Relaxed structures: Sc5ZrN6

Films of Sc5ZrN6 with (010) faces were cut to different thicknesses. Each has the bulk's composition, and bare surfaces. Indices refer to the conventional cell of the ordered crystal (C2/m). On the cubic axes of the simpler crystal in which Sc and Zr aren't told apart, (010) is of the type {110}. The in-plane lattice was held at the bulk's, and all atoms relaxed.

Sc5ZrN6 (C2/m), relaxed in PBEsol:
{"group": "C2/m", "cell": {"a": 5.485, "b": 9.499, "c": 5.484, "beta": 109.46}, "sites": [["N", "4i", 0.2488, 0.5, 0.2512], ["N", "8j", 0.249, 0.3341, 0.7493], ["Sc", "2a", 0, 0, 0], ["Sc", "4g", 0, 0.3322, 0], ["Sc", "4h", 0, 0.1664, 0.5], ["Zr", "2d", 0, 0.5, 0.5]]}

The (010) surface of Sc5ZrN6 (C2/m), 4.8 Å film, relaxed in PBEsol:
12
Lattice="5.4843 0.0004 0 -1.8268 5.1728 0 0 0 16.1878" pbc="T T F"
Sc 0 0 6.592
N 3.651 1.286 6.592
Sc 1.829 2.587 6.592
N 0.006 3.887 6.592
Zr 2.742 0 8.094
N 0.915 1.293 8.094
Sc -0.913 2.586 8.094
N 2.742 3.88 8.094
Sc 0 0 9.596
N 3.651 1.286 9.596
Sc 1.829 2.587 9.596
N 0.006 3.887 9.596

The (010) surface of Sc5ZrN6 (C2/m), 4.8 Å film, relaxed in r2SCAN:
12
Lattice="5.5226 0.0002 0 -1.8398 5.2071 0 0 0 16.1878" pbc="T T F"
Sc 0 0 6.584
N 3.676 1.293 6.588
Sc 1.841 2.604 6.584
N 0.007 3.914 6.588
Zr 2.761 0 8.094
N 0.923 1.3 8.094
Sc -0.92 2.604 8.094
N 2.76 3.907 8.094
Sc 0 0 9.604
N 3.676 1.293 9.6
Sc 1.841 2.604 9.604
N 0.007 3.914 9.6

The (010) surface of Sc5ZrN6 (C2/m), 9.5 Å film, relaxed in PBEsol:
24
Lattice="5.4843 0.0004 0 -1.8268 5.1728 0 0 0 20.9384" pbc="T T F"
Sc 0 0 6.641
N 3.653 1.289 6.622
Sc 1.829 2.587 6.639
N 0.004 3.885 6.622
Zr 2.742 0 8.013
N 0.916 1.293 8.002
Sc -0.913 2.586 8.029
N 2.741 3.881 8.002
Sc 0 0 9.738
N 3.655 1.29 9.715
Sc 1.829 2.587 9.73
N 0.002 3.884 9.715
Sc 2.742 0 11.209
N 0.916 1.297 11.224
Sc -0.913 2.586 11.2
N 2.742 3.876 11.224
Sc 0 0 12.91
N 3.655 1.294 12.936
Zr 1.829 2.587 12.926
N 0.003 3.879 12.936
Sc 2.742 0 14.299
N 0.918 1.298 14.317
Sc -0.913 2.586 14.298
N 2.74 3.875 14.317

The (010) surface of Sc5ZrN6 (C2/m), 9.5 Å film, relaxed in r2SCAN:
24
Lattice="5.5223 0.0001 0 -1.8398 5.2075 0 0 0 20.9384" pbc="T T F"
Sc 0 0 6.614
N 3.678 1.296 6.603
Sc 1.841 2.604 6.612
N 0.005 3.912 6.603
Zr 2.761 0 7.984
N 0.924 1.3 7.979
Sc -0.92 2.604 8.004
N 2.758 3.907 7.979
Sc 0 0 9.739
N 3.68 1.298 9.712
Sc 1.841 2.604 9.729
N 0.002 3.91 9.712
Sc 2.761 0 11.209
N 0.922 1.306 11.226
Sc -0.92 2.604 11.2
N 2.76 3.901 11.226
Sc 0 0 12.934
N 3.678 1.304 12.96
Zr 1.841 2.604 12.955
N 0.004 3.904 12.96
Sc 2.761 0 14.327
N 0.925 1.308 14.336
Sc -0.92 2.604 14.324
N 2.758 3.899 14.336

The (010) surface of Sc5ZrN6 (C2/m), 14.3 Å film, relaxed in PBEsol:
36
Lattice="5.4843 0.0004 0 -1.8268 5.1728 0 0 0 25.689" pbc="T T F"
Sc 0 0 6.639
N 3.654 1.287 6.617
Sc 1.829 2.587 6.636
N 0.003 3.886 6.617
Zr 2.742 0 8.025
N 0.917 1.293 8.008
Sc -0.913 2.586 8.04
N 2.74 3.88 8.008
Sc 0 0 9.736
N 3.654 1.289 9.692
Sc 1.829 2.587 9.72
N 0.003 3.884 9.692
N 0.916 1.297 11.25
Sc -0.913 2.586 11.248
N 2.742 3.877 11.25
Sc 2.742 0 11.255
Sc 0 0 12.845
N 3.647 1.301 12.845
Zr 1.829 2.587 12.845
N 0.011 3.872 12.845
Sc 2.742 0 14.434
N 0.916 1.297 14.439
Sc -0.913 2.586 14.441
N 2.742 3.877 14.439
Sc 0 0 15.953
N 3.654 1.289 15.997
Sc 1.829 2.587 15.969
N 0.003 3.884 15.997
Sc -0.913 2.586 17.649
Zr 2.742 0 17.664
N 0.917 1.293 17.681
N 2.74 3.88 17.681
Sc 0 0 19.05
N 3.654 1.287 19.072
Sc 1.829 2.587 19.053
N 0.003 3.886 19.072

The (010) surface of Sc5ZrN6 (C2/m), 14.3 Å film, relaxed in r2SCAN:
36
Lattice="5.5223 0.0001 0 -1.8398 5.2075 0 0 0 25.689" pbc="T T F"
Sc 0 0 6.596
N 3.678 1.294 6.579
Sc 1.841 2.604 6.593
N 0.004 3.913 6.579
Zr 2.761 0 7.98
N 0.925 1.3 7.969
Sc -0.92 2.604 7.999
N 2.757 3.907 7.969
Sc 0 0 9.716
N 3.68 1.297 9.67
Sc 1.841 2.604 9.699
N 0.003 3.91 9.67
Sc 2.761 0 11.24
N 0.922 1.306 11.239
Sc -0.92 2.604 11.232
N 2.76 3.901 11.239
Sc 0 0 12.845
N 3.669 1.311 12.845
Zr 1.841 2.604 12.845
N 0.013 3.897 12.845
Sc 2.761 0 14.449
N 0.922 1.306 14.45
Sc -0.92 2.604 14.457
N 2.76 3.901 14.45
Sc 0 0 15.973
N 3.68 1.297 16.02
Sc 1.841 2.604 15.99
N 0.003 3.91 16.02
Zr 2.761 0 17.709
N 0.925 1.3 17.72
Sc -0.92 2.604 17.69
N 2.757 3.907 17.72
Sc 0 0 19.093
N 3.678 1.294 19.11
Sc 1.841 2.604 19.096
N 0.004 3.913 19.11
